Relaxed structures from a DFT study of interstitial O in AlN (P63mc)

They can include metastable forms and reference structures, such as a clean host or a free molecule. Learned potentials proposed many of the starting structures, and made any amorphous part.

A periodic cell (Al32N32O, charge -2), relaxed in r2SCAN:
65
Lattice="7.7677 2.6908 -4.9791 -1.5535 8.0724 -4.9791 7.7677 2.6908 4.9791" pbc="T T T"
N 4.542 9.785 -7.914
N 7.894 9.794 -7.916
Al 6.219 9.004 -7.475
Al 3.036 8.932 -7.409
N 7.776 6.241 -5.554
N 4.623 6.302 -5.564
N 6.229 8.952 -5.56
N 10.911 11.672 -5.554
N 9.368 8.942 -5.513
N 3.095 8.957 -5.516
Al 6.222 7.147 -4.996
Al 9.319 7.146 -4.953
Al 4.666 9.855 -5.008
Al 7.789 9.854 -5.003
Al 10.899 9.884 -4.954
Al 7.764 4.348 -4.919
Al 3.068 7.179 -4.942
Al -0.132 7.253 -4.912
Al 12.545 12.629 -4.919
O 7.754 2.698 -4.257
N 4.679 4.475 -3.083
N 10.872 4.487 -3.061
N 6.212 7.175 -3.114
N 9.321 7.203 -3.055
N 12.392 7.197 -3.112
N 4.653 9.877 -3.112
N 7.76 9.871 -3.105
N 10.852 9.854 -3.056
N 13.978 9.869 -3.061
N 1.578 4.459 -3.045
N 3.142 7.167 -3.046
N 7.778 4.628 -2.935
Al 0.002 3.569 -2.468
Al 3.133 3.564 -2.487
Al 6.267 3.557 -2.515
Al 9.294 3.568 -2.495
Al 4.695 6.27 -2.487
Al 10.861 6.286 -2.48
Al 3.125 8.976 -2.468
Al 6.202 8.961 -2.528
Al 9.293 8.987 -2.453
Al 12.416 8.979 -2.48
Al 1.629 6.236 -2.42
Al 7.765 6.359 -2.431
N 1.666 0.968 -0.696
N 13.853 6.353 -0.7
N 6.21 8.837 -0.697
N 3.123 3.59 -0.587
N 6.218 3.586 -0.588
N 9.344 3.584 -0.58
N 4.667 6.264 -0.587
N 10.836 6.3 -0.585
N 9.28 8.993 -0.553
N 7.773 6.295 -0.538
Al 3.119 1.804 0.012
Al 4.663 4.484 -0.013
Al 7.78 4.486 -0.03
Al 10.903 4.493 -0.017
Al 6.212 7.161 0.011
Al 9.299 7.207 0.037
Al 12.395 7.195 -0.014
N 7.755 4.487 1.867
N 10.875 4.487 1.865
Al 6.183 3.607 2.449
Al 9.323 3.603 2.451

A periodic cell (Al32N32O, charge +2, atomic moments summing to 1.5 μB), relaxed in HSE06:
65
Lattice="7.7677 2.6908 -4.9791 -1.5535 8.0724 -4.9791 7.7677 2.6908 4.9791" pbc="T T T"
N 4.644 9.806 -8.034
N 7.799 9.791 -8.038
Al 6.216 8.936 -7.441
N 7.771 6.351 -5.642
N 9.332 8.966 -5.556
N 10.883 11.649 -5.553
Al 7.772 4.523 -5.475
N 4.671 6.264 -5.54
N 3.104 8.95 -5.54
N 6.212 8.972 -5.549
Al 4.668 4.476 -4.96
Al 0.008 7.154 -4.963
Al 3.115 7.155 -4.951
Al 6.207 7.184 -4.98
Al 9.331 7.183 -4.978
Al 10.883 9.858 -4.964
Al 12.429 12.542 -4.958
Al 4.655 9.822 -4.932
Al 7.773 9.816 -4.929
N 7.761 4.98 -3.46
N 1.579 4.463 -3.087
N 3.115 7.159 -3.055
N 6.184 7.223 -3.067
N 9.347 7.204 -3.068
N 12.403 7.169 -3.053
N 10.889 9.849 -3.069
N 4.648 9.862 -3.057
N 13.964 9.856 -3.078
N 4.68 4.463 -3.047
N 10.86 4.458 -3.046
N 7.775 9.838 -3.046
O 7.776 3.921 -2.746
Al 3.093 3.567 -2.463
Al 1.596 6.222 -2.47
Al 4.664 6.268 -2.461
Al 10.872 6.262 -2.454
Al 3.133 8.947 -2.464
Al 6.19 9.017 -2.454
Al 9.361 8.998 -2.465
Al 12.426 8.955 -2.46
Al 10.869 11.601 -2.458
Al 7.763 6.632 -2.371
Al 5.975 3.388 -2.323
Al 9.572 3.376 -2.322
N 1.567 0.876 -0.594
N 3.102 3.568 -0.566
N 4.663 6.261 -0.574
N 7.771 6.26 -0.564
N 10.887 6.26 -0.566
N 13.976 6.262 -0.593
N 6.218 8.962 -0.565
N 9.328 8.956 -0.576
N 6.196 3.566 -0.503
N 9.344 3.562 -0.5
Al 3.107 1.778 0.023
Al 4.627 4.489 0.047
Al 10.914 4.484 0.049
Al 6.184 7.173 0.026
Al 9.357 7.171 0.017
Al 7.77 4.462 0.055
N 10.902 4.473 1.932
N 7.768 4.478 1.991
Al 7.768 6.333 2.429
Al 6.159 3.564 2.471
Al 9.372 3.553 2.47

A periodic cell (Al32N32O, charge +1, atomic moments summing to 0.7 μB), relaxed in HSE06:
65
Lattice="7.7677 2.6908 -4.9791 -1.5535 8.0724 -4.9791 7.7677 2.6908 4.9791" pbc="T T T"
O 5.17 9.604 -8.54
N 7.866 9.877 -8.074
Al 6.468 8.851 -7.471
N 4.685 6.299 -5.58
N 7.797 6.285 -5.571
N 6.222 8.993 -5.618
N 9.354 8.983 -5.57
N 10.893 11.681 -5.592
N 3.089 8.971 -5.49
Al 12.517 12.533 -5.335
Al 4.68 4.505 -4.988
Al 7.776 4.488 -4.98
Al 3.133 7.166 -4.96
Al 6.236 7.173 -5
Al 9.345 7.19 -4.984
Al 4.665 9.893 -4.976
Al 7.804 9.891 -4.998
Al 10.902 9.899 -4.98
N 1.571 4.503 -3.079
N 7.774 4.49 -3.075
N 10.872 4.518 -3.067
N 4.64 4.563 -3.083
N 3.139 7.202 -3.078
N 6.247 7.172 -3.115
N 9.349 7.188 -3.09
N 12.423 7.204 -3.069
N 14.046 9.819 -3.095
N 4.689 9.878 -3.05
N 7.811 9.88 -3.114
N 10.898 9.899 -3.075
N 5.788 2.067 -2.707
Al 6.284 8.956 -2.566
Al 0.054 3.561 -2.486
Al 3.115 3.611 -2.49
Al 9.34 3.596 -2.49
Al 1.628 6.287 -2.486
Al 4.676 6.341 -2.489
Al 7.81 6.303 -2.503
Al 10.888 6.3 -2.472
Al 3.096 8.985 -2.528
Al 9.346 8.963 -2.502
Al 12.456 8.991 -2.49
Al 6.188 3.859 -2.363
Al 10.65 11.588 -2.362
N 6.325 8.934 -0.699
N 1.563 0.901 -0.587
N 3.131 3.602 -0.592
N 9.341 3.598 -0.601
N 4.686 6.31 -0.587
N 7.811 6.278 -0.608
N 10.901 6.292 -0.577
N 13.998 6.292 -0.615
N 9.367 8.973 -0.607
N 6.228 3.645 -0.512
Al 3.091 1.825 0.031
Al 4.651 4.526 0.03
Al 7.814 4.509 0.02
Al 10.891 4.502 -0.007
Al 6.264 7.171 -0.026
Al 9.348 7.187 -0.001
Al 7.821 9.868 -0.025
N 7.785 4.485 1.902
N 10.821 4.505 1.897
Al 6.219 3.633 2.451
Al 9.299 3.584 2.491

A periodic cell (Al32N32O), relaxed in HSE06:
65
Lattice="7.7677 2.6908 -4.9791 -1.5535 8.0724 -4.9791 7.7677 2.6908 4.9791" pbc="T T T"
N 7.813 9.876 -8.042
N 4.545 9.957 -7.522
Al 3.008 8.953 -7.351
Al 6.271 8.966 -7.42
N 4.675 6.296 -5.572
N 7.802 6.277 -5.565
N 9.365 8.982 -5.565
N 10.866 11.674 -5.635
N 3.076 8.973 -5.467
N 6.272 8.963 -5.502
Al 12.498 12.545 -5.448
Al 4.683 4.499 -4.983
Al 7.765 4.48 -4.978
Al 3.12 7.169 -4.958
Al 6.244 7.159 -4.99
Al 9.34 7.193 -4.976
Al 4.682 9.883 -5.004
Al 7.82 9.891 -4.992
Al 10.903 9.909 -4.977
O 12.978 12.291 -3.791
N 1.578 4.5 -3.075
N 4.67 4.522 -3.074
N 7.759 4.486 -3.07
N 10.854 4.521 -3.073
N 6.238 7.147 -3.114
N 3.125 7.179 -3.077
N 9.334 7.195 -3.077
N 12.409 7.217 -3.073
N 7.827 9.902 -3.116
N 10.893 9.912 -3.069
N 14.019 9.868 -3.064
N 4.678 9.883 -3.048
Al 6.296 8.95 -2.624
Al 3.077 8.974 -2.556
Al 0.034 3.6 -2.481
Al 3.127 3.603 -2.489
Al 9.323 3.595 -2.486
Al 1.585 6.286 -2.48
Al 4.678 6.314 -2.486
Al 7.79 6.292 -2.488
Al 10.879 6.303 -2.471
Al 9.343 8.984 -2.488
Al 12.448 9.006 -2.485
Al 6.201 3.719 -2.369
N 6.337 8.926 -0.78
N 13.987 6.321 -0.662
N 1.553 0.9 -0.584
N 3.125 3.605 -0.589
N 9.339 3.608 -0.594
N 4.684 6.318 -0.584
N 7.797 6.29 -0.591
N 10.894 6.296 -0.575
N 9.35 8.98 -0.59
N 6.22 3.656 -0.486
Al 3.082 1.821 0.026
Al 4.647 4.534 0.027
Al 7.806 4.519 0.02
Al 10.898 4.502 -0.004
Al 6.248 7.213 -0.008
Al 9.34 7.193 0.005
Al 7.775 9.861 -0.008
N 7.797 4.511 1.901
N 10.869 4.499 1.904
Al 6.22 3.654 2.42
Al 9.322 3.598 2.493

A periodic cell (Al32N32O, charge -1, atomic moments summing to 0.8 μB), relaxed in HSE06:
65
Lattice="7.7677 2.6908 -4.9791 -1.5535 8.0724 -4.9791 7.7677 2.6908 4.9791" pbc="T T T"
N 7.739 9.877 -8.082
Al 3.223 8.994 -7.467
Al 6.153 8.985 -7.469
N 4.686 10.165 -7.152
N 10.808 11.674 -5.738
N 4.692 6.28 -5.568
N 7.816 6.27 -5.552
N 9.367 8.995 -5.577
N 3.069 8.935 -5.504
N 6.303 8.93 -5.504
Al 12.454 12.47 -5.32
Al 4.684 9.903 -5.136
Al 4.692 4.491 -4.985
Al 7.789 4.481 -4.985
Al 3.122 7.165 -4.99
Al 6.254 7.161 -4.983
Al 9.349 7.204 -4.983
Al 7.812 9.882 -4.999
Al 10.908 9.949 -4.952
O 12.469 11.64 -3.79
N 1.594 4.495 -3.068
N 10.84 4.525 -3.109
N 4.676 4.559 -3.082
N 7.788 4.551 -3.084
N 3.1 7.175 -3.107
N 6.231 7.169 -3.096
N 9.337 7.202 -3.083
N 4.677 9.888 -3.129
N 7.831 9.903 -3.117
N 12.428 7.194 -3.045
N 10.864 9.843 -3.04
N 14.058 9.822 -3.036
Al 3.083 8.986 -2.625
Al 6.268 8.987 -2.628
Al 0.057 3.591 -2.459
Al 3.162 3.607 -2.494
Al 9.309 3.603 -2.498
Al 1.553 6.297 -2.494
Al 4.655 6.345 -2.481
Al 7.796 6.333 -2.477
Al 10.878 6.299 -2.483
Al 9.337 8.981 -2.477
Al 12.454 8.987 -2.483
Al 6.233 3.853 -2.352
N 6.326 8.975 -0.765
N 1.576 0.912 -0.601
N 3.144 3.617 -0.594
N 9.323 3.615 -0.599
N 4.671 6.341 -0.58
N 7.793 6.325 -0.577
N 10.891 6.301 -0.585
N 14.006 6.258 -0.604
N 9.34 8.968 -0.583
N 6.234 3.765 -0.44
Al 3.115 1.814 -0.012
Al 10.9 4.5 -0.037
Al 9.342 7.197 0.015
Al 6.219 7.251 0.031
Al 7.787 9.877 -0.035
Al 4.649 4.564 0.051
Al 7.82 4.555 0.053
N 7.842 4.5 1.935
N 10.959 4.503 1.873
Al 6.248 3.61 2.428
Al 9.397 3.599 2.482

A periodic cell (Al32N32O, charge -2), relaxed in HSE06:
65
Lattice="7.7677 2.6908 -4.9791 -1.5535 8.0724 -4.9791 7.7677 2.6908 4.9791" pbc="T T T"
N 4.524 9.776 -7.913
N 7.91 9.787 -7.916
Al 6.218 9.018 -7.491
Al 3.027 8.928 -7.407
N 7.774 6.237 -5.555
N 4.629 6.3 -5.565
N 6.228 8.957 -5.566
N 10.915 11.675 -5.555
N 9.37 8.942 -5.513
N 3.087 8.952 -5.515
Al 9.317 7.146 -4.955
Al 6.224 7.154 -4.997
Al 4.662 9.856 -5.018
Al 7.789 9.855 -5.009
Al 10.899 9.884 -4.954
Al 7.762 4.349 -4.909
Al -0.128 7.249 -4.904
Al 3.071 7.174 -4.942
Al 12.54 12.627 -4.911
O 7.753 2.694 -4.177
N 4.679 4.474 -3.088
N 10.87 4.488 -3.062
N 6.213 7.186 -3.111
N 9.321 7.205 -3.057
N 12.396 7.196 -3.11
N 4.651 9.877 -3.117
N 7.758 9.873 -3.107
N 10.848 9.853 -3.056
N 13.978 9.872 -3.064
N 1.585 4.458 -3.048
N 3.147 7.163 -3.047
N 7.78 4.646 -2.935
Al 0.005 3.573 -2.471
Al 3.136 3.559 -2.488
Al 6.276 3.552 -2.534
Al 9.287 3.563 -2.508
Al 4.701 6.269 -2.489
Al 10.86 6.287 -2.482
Al 3.124 8.974 -2.473
Al 6.199 8.97 -2.526
Al 9.292 8.986 -2.459
Al 12.415 8.982 -2.482
Al 1.636 6.231 -2.419
Al 7.765 6.368 -2.43
N 1.651 0.959 -0.685
N 13.869 6.344 -0.695
N 6.21 8.851 -0.687
N 3.123 3.589 -0.586
N 6.221 3.584 -0.599
N 9.34 3.584 -0.586
N 4.668 6.264 -0.587
N 10.842 6.295 -0.585
N 9.277 8.995 -0.555
N 7.774 6.303 -0.538
Al 3.114 1.802 0.014
Al 4.669 4.48 -0.016
Al 7.778 4.489 -0.037
Al 10.899 4.487 -0.016
Al 6.212 7.165 0.012
Al 9.305 7.207 0.036
Al 12.402 7.192 -0.018
N 7.753 4.49 1.863
N 10.865 4.481 1.87
Al 6.187 3.604 2.448
Al 9.312 3.602 2.455

A periodic cell (Al32N32O, charge +2), relaxed in HSE06:
65
Lattice="7.7677 2.6908 -4.9791 -1.5535 8.0724 -4.9791 7.7677 2.6908 4.9791" pbc="T T T"
O 7.309 9.656 -8.445
N 4.576 9.877 -8.079
N 8.233 10.16 -7.696
Al 5.915 8.822 -7.416
N 4.638 6.289 -5.579
N 7.749 6.286 -5.573
N 3.082 8.979 -5.574
N 6.201 8.987 -5.593
N 10.834 11.667 -5.585
N 9.318 8.967 -5.485
Al 4.642 4.499 -4.981
Al 7.741 4.492 -4.987
Al 9.299 7.143 -4.956
Al 3.087 7.187 -5.003
Al 6.196 7.166 -4.995
Al 4.62 9.897 -4.989
Al 10.885 9.898 -4.951
Al 12.378 12.575 -5.009
Al 7.745 9.879 -4.947
N 1.536 4.51 -3.074
N 4.641 4.495 -3.086
N 7.753 4.502 -3.076
N 10.897 4.559 -3.097
N 3.138 7.202 -3.098
N 6.199 7.181 -3.114
N 9.303 7.172 -3.072
N 12.415 7.184 -3.099
N 13.932 9.833 -3.096
N 4.633 9.894 -3.107
N 10.862 9.883 -3.071
N 7.735 9.879 -3.029
Al 6.142 8.959 -2.558
Al -0.023 3.607 -2.485
Al 3.1 3.585 -2.495
Al 6.19 3.599 -2.494
Al 4.69 6.275 -2.498
Al 7.734 6.315 -2.49
Al 10.884 6.338 -2.483
Al 12.39 8.938 -2.492
Al 3.101 9 -2.498
Al 9.326 8.961 -2.526
Al 10.799 11.668 -2.485
Al 9.342 3.903 -2.376
Al 1.802 6.174 -2.344
N 6.121 8.942 -0.667
N 1.53 0.917 -0.613
N 3.082 3.597 -0.604
N 6.19 3.601 -0.605
N 4.629 6.284 -0.607
N 7.744 6.298 -0.593
N 10.85 6.298 -0.589
N 13.96 6.29 -0.593
N 9.298 8.982 -0.614
N 9.294 3.618 -0.534
Al 7.694 9.856 -0.427
Al 3.087 1.811 -0.018
Al 4.632 4.491 -0.017
Al 7.703 4.517 0.015
Al 10.879 4.519 0.017
Al 6.178 7.169 -0.021
Al 9.295 7.196 -0.004
N 7.733 4.516 1.894
N 10.838 4.503 1.893
Al 6.193 3.606 2.485
Al 9.281 3.642 2.455

A periodic cell (Al32N32O, charge +2, atomic moments summing to 1.5 μB), relaxed in DD-RSH-CAM:
65
Lattice="7.7677 2.6908 -4.9791 -1.5535 8.0724 -4.9791 7.7677 2.6908 4.9791" pbc="T T T"
N 4.644 9.807 -8.032
N 7.801 9.792 -8.037
Al 6.216 8.936 -7.44
N 7.771 6.346 -5.645
N 9.333 8.965 -5.557
N 10.883 11.649 -5.554
Al 7.771 4.52 -5.501
N 4.672 6.263 -5.54
N 3.103 8.949 -5.542
N 6.213 8.971 -5.55
Al 4.668 4.476 -4.959
Al 0.007 7.155 -4.963
Al 3.116 7.155 -4.95
Al 6.21 7.182 -4.979
Al 9.329 7.18 -4.978
Al 10.884 9.857 -4.964
Al 12.429 12.542 -4.957
Al 4.654 9.82 -4.931
Al 7.775 9.815 -4.928
N 7.761 4.963 -3.446
N 1.58 4.464 -3.089
N 3.117 7.159 -3.055
N 6.189 7.225 -3.065
N 9.344 7.205 -3.067
N 12.402 7.169 -3.054
N 10.889 9.85 -3.069
N 4.648 9.862 -3.058
N 13.965 9.857 -3.08
N 4.681 4.461 -3.047
N 10.858 4.457 -3.045
N 7.776 9.839 -3.049
O 7.774 3.922 -2.74
Al 3.091 3.567 -2.463
Al 1.597 6.222 -2.47
Al 4.667 6.27 -2.46
Al 10.869 6.264 -2.453
Al 3.134 8.947 -2.463
Al 6.188 9.018 -2.455
Al 9.363 8.998 -2.466
Al 12.427 8.955 -2.46
Al 10.869 11.6 -2.459
Al 7.764 6.649 -2.362
Al 5.97 3.385 -2.318
Al 9.573 3.373 -2.319
N 1.566 0.878 -0.597
N 3.101 3.568 -0.567
N 4.663 6.26 -0.575
N 7.771 6.263 -0.562
N 10.887 6.261 -0.566
N 13.975 6.263 -0.596
N 6.217 8.964 -0.566
N 9.328 8.957 -0.577
N 6.195 3.564 -0.502
N 9.345 3.562 -0.501
Al 3.106 1.777 0.023
Al 4.626 4.488 0.047
Al 10.914 4.484 0.049
Al 6.182 7.174 0.028
Al 9.359 7.173 0.02
Al 7.769 4.463 0.055
N 10.902 4.473 1.93
N 7.767 4.478 1.993
Al 7.769 6.339 2.431
Al 6.154 3.562 2.468
Al 9.375 3.551 2.468

A periodic cell (Al32N32O, charge +1, atomic moments summing to 0.7 μB), relaxed in DD-RSH-CAM:
65
Lattice="7.7677 2.6908 -4.9791 -1.5535 8.0724 -4.9791 7.7677 2.6908 4.9791" pbc="T T T"
O 5.173 9.606 -8.533
N 7.867 9.874 -8.076
Al 6.469 8.851 -7.478
N 4.685 6.292 -5.576
N 7.795 6.282 -5.572
N 6.223 8.992 -5.625
N 9.356 8.985 -5.572
N 10.9 11.681 -5.593
N 3.084 8.97 -5.497
Al 12.522 12.532 -5.321
Al 4.68 4.498 -4.981
Al 7.777 4.486 -4.977
Al 3.133 7.167 -4.961
Al 6.235 7.173 -5.001
Al 9.342 7.191 -4.985
Al 4.664 9.892 -4.982
Al 7.805 9.891 -5.001
Al 10.902 9.899 -4.977
N 1.576 4.5 -3.082
N 7.772 4.492 -3.072
N 10.872 4.513 -3.065
N 4.643 4.567 -3.076
N 3.136 7.205 -3.08
N 6.247 7.176 -3.116
N 9.349 7.187 -3.091
N 12.427 7.206 -3.065
N 14.049 9.82 -3.097
N 4.689 9.877 -3.065
N 7.808 9.88 -3.116
N 10.895 9.901 -3.072
N 5.791 2.068 -2.73
Al 6.283 8.958 -2.561
Al 0.055 3.563 -2.486
Al 3.118 3.609 -2.485
Al 9.338 3.593 -2.485
Al 1.627 6.285 -2.486
Al 4.672 6.345 -2.49
Al 7.811 6.305 -2.502
Al 10.89 6.298 -2.472
Al 3.1 8.986 -2.524
Al 9.344 8.961 -2.503
Al 12.456 8.995 -2.484
Al 6.187 3.86 -2.362
Al 10.652 11.591 -2.363
N 6.322 8.935 -0.699
N 1.564 0.902 -0.588
N 3.128 3.603 -0.589
N 9.346 3.602 -0.597
N 4.685 6.309 -0.588
N 7.809 6.28 -0.608
N 10.901 6.291 -0.579
N 14 6.289 -0.614
N 9.365 8.975 -0.609
N 6.226 3.649 -0.517
Al 3.091 1.824 0.035
Al 4.65 4.525 0.035
Al 7.811 4.508 0.018
Al 10.897 4.502 -0.002
Al 6.262 7.171 -0.026
Al 9.349 7.187 -0.003
Al 7.82 9.868 -0.027
N 7.781 4.487 1.899
N 10.82 4.5 1.902
Al 6.22 3.628 2.455
Al 9.294 3.587 2.49

A periodic cell (Al32N32O), relaxed in DD-RSH-CAM:
65
Lattice="7.7677 2.6908 -4.9791 -1.5535 8.0724 -4.9791 7.7677 2.6908 4.9791" pbc="T T T"
N 7.812 9.872 -8.042
N 4.538 9.964 -7.538
Al 3.011 8.957 -7.357
Al 6.267 8.967 -7.428
N 4.678 6.296 -5.57
N 7.798 6.276 -5.565
N 9.363 8.984 -5.565
N 10.872 11.679 -5.635
N 3.076 8.975 -5.478
N 6.274 8.964 -5.513
Al 12.501 12.544 -5.422
Al 4.682 4.498 -4.983
Al 7.766 4.48 -4.977
Al 3.121 7.173 -4.961
Al 6.244 7.164 -4.986
Al 9.338 7.193 -4.977
Al 4.683 9.88 -5.012
Al 7.818 9.888 -4.986
Al 10.902 9.911 -4.979
O 12.976 12.288 -3.78
N 1.574 4.5 -3.077
N 4.667 4.523 -3.076
N 7.763 4.485 -3.07
N 10.857 4.518 -3.071
N 3.126 7.182 -3.081
N 6.239 7.152 -3.111
N 9.333 7.195 -3.078
N 12.414 7.217 -3.073
N 4.68 9.883 -3.058
N 7.824 9.898 -3.11
N 10.895 9.911 -3.072
N 14.02 9.869 -3.067
Al 3.085 8.976 -2.553
Al 6.29 8.952 -2.608
Al 0.031 3.598 -2.48
Al 3.124 3.607 -2.485
Al 9.325 3.592 -2.482
Al 1.587 6.288 -2.48
Al 4.676 6.313 -2.486
Al 7.79 6.29 -2.488
Al 10.881 6.303 -2.475
Al 9.347 8.985 -2.487
Al 12.449 9.006 -2.482
Al 6.2 3.718 -2.374
N 6.334 8.927 -0.772
N 13.988 6.316 -0.658
N 1.555 0.901 -0.582
N 3.124 3.606 -0.586
N 9.338 3.607 -0.59
N 4.681 6.316 -0.585
N 7.798 6.29 -0.591
N 10.894 6.294 -0.579
N 9.35 8.98 -0.591
N 6.219 3.654 -0.496
Al 3.086 1.82 0.028
Al 4.652 4.532 0.027
Al 7.801 4.517 0.02
Al 10.898 4.501 -0.003
Al 6.247 7.209 -0.011
Al 9.341 7.193 0.004
Al 7.778 9.863 -0.007
N 7.795 4.508 1.9
N 10.867 4.502 1.905
Al 6.22 3.647 2.426
Al 9.323 3.598 2.494

A periodic cell (Al32N32O, charge -1, atomic moments summing to 0.8 μB), relaxed in DD-RSH-CAM:
65
Lattice="7.7677 2.6908 -4.9791 -1.5535 8.0724 -4.9791 7.7677 2.6908 4.9791" pbc="T T T"
N 7.74 9.879 -8.082
Al 3.221 8.994 -7.47
Al 6.153 8.986 -7.474
N 4.685 10.164 -7.156
N 10.81 11.674 -5.733
N 4.692 6.28 -5.569
N 7.814 6.271 -5.554
N 9.364 8.995 -5.577
N 3.07 8.935 -5.508
N 6.301 8.931 -5.51
Al 12.453 12.468 -5.306
Al 4.684 9.902 -5.134
Al 4.692 4.491 -4.985
Al 7.789 4.482 -4.985
Al 3.121 7.167 -4.989
Al 6.253 7.163 -4.983
Al 9.348 7.203 -4.983
Al 7.809 9.881 -4.998
Al 10.908 9.947 -4.953
O 12.465 11.642 -3.784
N 1.592 4.496 -3.069
N 7.788 4.55 -3.084
N 10.845 4.523 -3.109
N 4.678 4.558 -3.082
N 3.102 7.176 -3.107
N 6.233 7.17 -3.097
N 9.339 7.202 -3.084
N 4.678 9.886 -3.125
N 7.831 9.901 -3.117
N 12.429 7.194 -3.047
N 10.866 9.844 -3.042
N 14.056 9.823 -3.038
Al 3.086 8.985 -2.618
Al 6.27 8.987 -2.62
Al 0.054 3.592 -2.461
Al 3.161 3.609 -2.493
Al 9.311 3.605 -2.498
Al 1.555 6.297 -2.494
Al 4.657 6.345 -2.482
Al 7.797 6.332 -2.478
Al 10.88 6.298 -2.484
Al 9.34 8.981 -2.478
Al 12.454 8.986 -2.484
Al 6.233 3.85 -2.353
N 6.323 8.976 -0.759
N 1.577 0.913 -0.602
N 3.144 3.617 -0.594
N 9.322 3.615 -0.599
N 4.671 6.34 -0.581
N 7.793 6.325 -0.578
N 10.891 6.302 -0.586
N 14.006 6.255 -0.603
N 9.341 8.969 -0.585
N 6.234 3.763 -0.444
Al 3.117 1.813 -0.011
Al 10.899 4.501 -0.037
Al 4.653 4.563 0.05
Al 9.342 7.198 0.014
Al 6.218 7.251 0.03
Al 7.787 9.878 -0.036
Al 7.816 4.555 0.052
N 7.841 4.501 1.933
N 10.957 4.505 1.873
Al 6.249 3.609 2.429
Al 9.395 3.598 2.482

A periodic cell (Al32N32O, charge -2), relaxed in DD-RSH-CAM:
65
Lattice="7.7677 2.6908 -4.9791 -1.5535 8.0724 -4.9791 7.7677 2.6908 4.9791" pbc="T T T"
N 4.537 9.784 -7.918
N 7.899 9.793 -7.919
Al 6.218 9.011 -7.484
Al 3.042 8.934 -7.414
N 7.775 6.242 -5.552
N 4.628 6.301 -5.567
N 6.228 8.957 -5.563
N 10.909 11.673 -5.552
N 9.365 8.944 -5.518
N 3.095 8.957 -5.521
Al 9.32 7.148 -4.955
Al 6.223 7.153 -4.992
Al 4.665 9.856 -5.006
Al 7.786 9.856 -5.001
Al 10.897 9.882 -4.956
Al 7.765 4.34 -4.911
Al 3.071 7.178 -4.945
Al -0.138 7.256 -4.904
Al 12.552 12.633 -4.911
O 7.754 2.697 -4.221
N 4.68 4.475 -3.091
N 10.871 4.487 -3.069
N 6.212 7.178 -3.108
N 9.321 7.204 -3.057
N 12.396 7.194 -3.109
N 4.653 9.876 -3.109
N 7.76 9.871 -3.103
N 10.851 9.853 -3.058
N 13.978 9.87 -3.07
N 1.578 4.459 -3.048
N 3.142 7.167 -3.049
N 7.778 4.633 -2.94
Al 0.001 3.571 -2.466
Al 3.133 3.566 -2.489
Al 6.273 3.553 -2.523
Al 9.29 3.565 -2.502
Al 4.692 6.268 -2.489
Al 10.859 6.283 -2.481
Al 3.123 8.977 -2.466
Al 6.203 8.962 -2.521
Al 9.294 8.986 -2.454
Al 12.417 8.981 -2.482
Al 1.623 6.239 -2.424
Al 7.766 6.352 -2.435
N 1.655 0.962 -0.688
N 13.864 6.347 -0.694
N 6.21 8.849 -0.689
N 3.125 3.59 -0.589
N 6.22 3.584 -0.59
N 9.339 3.583 -0.583
N 4.668 6.262 -0.588
N 10.839 6.296 -0.587
N 9.281 8.993 -0.554
N 7.773 6.296 -0.542
Al 3.116 1.8 0.006
Al 4.666 4.482 -0.012
Al 7.779 4.487 -0.027
Al 10.899 4.489 -0.012
Al 6.213 7.165 0.005
Al 9.301 7.206 0.035
Al 12.4 7.193 -0.02
N 7.757 4.487 1.87
N 10.871 4.486 1.871
Al 6.186 3.605 2.455
Al 9.322 3.601 2.458

A periodic cell (Al32N32O, charge +2), relaxed in DD-RSH-CAM:
65
Lattice="7.7677 2.6908 -4.9791 -1.5535 8.0724 -4.9791 7.7677 2.6908 4.9791" pbc="T T T"
O 7.301 9.666 -8.444
N 4.574 9.876 -8.076
N 8.21 10.151 -7.722
Al 5.892 8.811 -7.404
N 4.64 6.288 -5.581
N 7.75 6.286 -5.573
N 3.083 8.981 -5.574
N 6.2 8.988 -5.59
N 10.837 11.669 -5.582
N 9.314 8.971 -5.498
Al 4.641 4.498 -4.979
Al 7.743 4.492 -4.987
Al 9.3 7.148 -4.956
Al 3.092 7.189 -5
Al 6.198 7.164 -4.992
Al 4.619 9.899 -4.983
Al 10.882 9.898 -4.952
Al 12.38 12.575 -5.007
Al 7.745 9.881 -4.942
N 1.539 4.51 -3.076
N 4.642 4.496 -3.085
N 7.755 4.503 -3.076
N 10.893 4.55 -3.095
N 3.14 7.2 -3.096
N 6.2 7.182 -3.114
N 9.306 7.169 -3.074
N 12.416 7.182 -3.098
N 13.932 9.835 -3.096
N 4.632 9.893 -3.105
N 10.863 9.882 -3.073
N 7.739 9.878 -3.026
Al 6.141 8.958 -2.558
Al -0.022 3.608 -2.483
Al 3.103 3.584 -2.491
Al 6.19 3.601 -2.491
Al 4.691 6.278 -2.498
Al 7.734 6.318 -2.491
Al 10.886 6.333 -2.484
Al 12.389 8.934 -2.492
Al 3.103 8.998 -2.494
Al 9.332 8.957 -2.527
Al 10.795 11.668 -2.484
Al 9.34 3.911 -2.365
Al 1.81 6.173 -2.349
N 6.124 8.944 -0.669
N 1.532 0.916 -0.617
N 3.082 3.598 -0.602
N 6.19 3.602 -0.603
N 4.629 6.286 -0.607
N 7.746 6.296 -0.594
N 10.851 6.295 -0.59
N 13.96 6.291 -0.591
N 9.301 8.982 -0.615
N 9.294 3.618 -0.535
Al 7.696 9.855 -0.455
Al 3.088 1.812 -0.015
Al 4.634 4.494 -0.016
Al 7.706 4.516 0.018
Al 10.878 4.516 0.021
Al 6.18 7.17 -0.022
Al 9.296 7.194 -0.005
N 7.731 4.519 1.895
N 10.837 4.504 1.895
Al 6.194 3.605 2.488
Al 9.28 3.646 2.452
